Relaxed structures: BaPtSb

In BaPtSb, every Sb atom was replaced by Al, In, Sn or Pb. Each began in the structure of BaPtSb, and the atoms and the lattice relaxed within its symmetry.

BaPtAl (P-6m2), relaxed in PBEsol (VASP):
{"group": "P-6m2", "cell": {"a": 4.297, "c": 4.997}, "sites": [["Al", "1f", "2/3", "1/3", 0.5], ["Ba", "1a", 0, 0, 0], ["Pt", "1d", "1/3", "2/3", 0.5]]}

BaPtSn (P-6m2), relaxed in PBEsol (VASP):
{"group": "P-6m2", "cell": {"a": 4.608, "c": 4.726}, "sites": [["Ba", "1a", 0, 0, 0], ["Pt", "1d", "1/3", "2/3", 0.5], ["Sn", "1f", "2/3", "1/3", 0.5]]}

BaPtAl (P-6m2), held on the lattice of BaPtSb, relaxed in PBEsol (VASP):
{"group": "P-6m2", "cell": {"a": 4.538, "c": 4.883}, "sites": [["Al", "1f", "2/3", "1/3", 0.5], ["Ba", "1a", 0, 0, 0], ["Pt", "1d", "1/3", "2/3", 0.5]]}
